Relaxed structures: TaAs

In TaAs, every As atom was replaced by P or Ge. Each began in the structure of TaAs, and the atoms and the lattice relaxed within its symmetry.

TaGe (I41md), unstable to distortion according to a learned potential, relaxed in PBEsol (VASP):
{"group": "I4_1md", "cell": {"a": 3.44, "c": 11.837}, "sites": [["Ge", "4a", 0, 0, 0.916], ["Ta", "4a", 0, 0, 0.5014]]}

TaP (I41md), held on the lattice of TaAs, relaxed in PBEsol (VASP):
{"group": "I4_1md", "cell": {"a": 3.432, "c": 11.601}, "sites": [["P", "4a", 0, 0, 0.9173], ["Ta", "4a", 0, 0, 0.5001]]}
